Computed properties of BaYAuTe3 (Cmcm)

BaYAuTe3 was built from BaYAgTe3 (Cmcm) by replacing Ag by Au.

Method
The geometry is from r2SCAN (VASP, 520 eV cutoff) under symmetry constraints. Single-point runs followed with the hybrid HSE06 (VASP). Values from PBEsol (GPAW) follow a separate relaxation.

Computing times, on virtual CPUs of a shared Intel Xeon server
Method | k-points | One run
r2SCAN (VASP) | 6×6×3 | not given
PBEsol (GPAW) | 6×6×3 | 4.2 min on 4 CPUs
rMS-RPBEl (VASP) | 6×6×3 | not given
HSE06 (VASP) | 4×4×2 | not given
One run is the wall time to compute the 12-atom cell from scratch, at fixed geometry with those k-points, plus any analysis of its bands, orbitals and charges, which differs between methods.

Spin-orbit coupling is left out of the properties listed below, though the crystal holds Te. Optical values are for the mean permittivity over polarisations, from direct transitions, broadened by 0.1 eV or more, and lack excitons, local fields and phonons. They have a k-mesh of their own (8×8×4), which can leave them a few per cent off. For HSE06 they come from the transitions of r2SCAN, all moved by the difference between the direct gaps, which can jump by a few tenths of an eV where that gap changes its k-point or its bands. The onset of absorption is not the band gap. In tests on known crystals, it was typically 23% too low in PBEsol and 8% too low in r2SCAN, but 9% too high with the hybrid HSE06. In tests on transparent crystals, the index at 589 nm was typically 11% too high in PBEsol and 6% too high in r2SCAN, and 3 or 4% off with the hybrid HSE06.

Structure
The crystal is orthorhombic (Cmcm). Its primitive cell in fractional coordinates:
a, b, c = 7.857, 7.857, 11.495 Å; α, β, γ = 90°, 90°, 146.85°
Y 0 0 0
Y 0 0 0.5
Au 0.5357 0.4643 0.25
Au 0.4643 0.5357 0.75
Te 0.9218 0.0782 0.25
Te 0.0782 0.9218 0.75
Te 0.6388 0.3612 0.0516
Te 0.3612 0.6388 0.9484
Te 0.3612 0.6388 0.5516
Te 0.6388 0.3612 0.4484
Ba 0.2423 0.7577 0.25
Ba 0.7577 0.2423 0.75

Y has 6 Te at 3.11 to 3.12 Å.

Properties
Property | Method and value
Band gap (eV) | r2SCAN gives 0.93, HSE06 gives 1.25, PBEsol gives 0.45
Formation energy (eV/atom) | r2SCAN gives −1.466, PBEsol gives −1.253
Volume per atom (Å³) | r2SCAN gives 32.34, PBEsol gives 30.68
Onset of strong absorption (10 per μm), in eV | r2SCAN gives 2.44, HSE06 gives 2.71, PBEsol gives 1.99
Reflectance at 589 nm (%) | r2SCAN gives 32.2, HSE06 gives 29.8, PBEsol gives 39.2
Refractive index at 589 nm | r2SCAN gives 3.61, HSE06 gives 3.40, PBEsol gives 4.28

In r2SCAN the gap is indirect; the valence edge is mainly Te p and Au d; the conduction edge is mainly Y d.

Stability
At 0 K, the machine-learned potential PET-OMat-S finds a vibration that is very soft or unstable.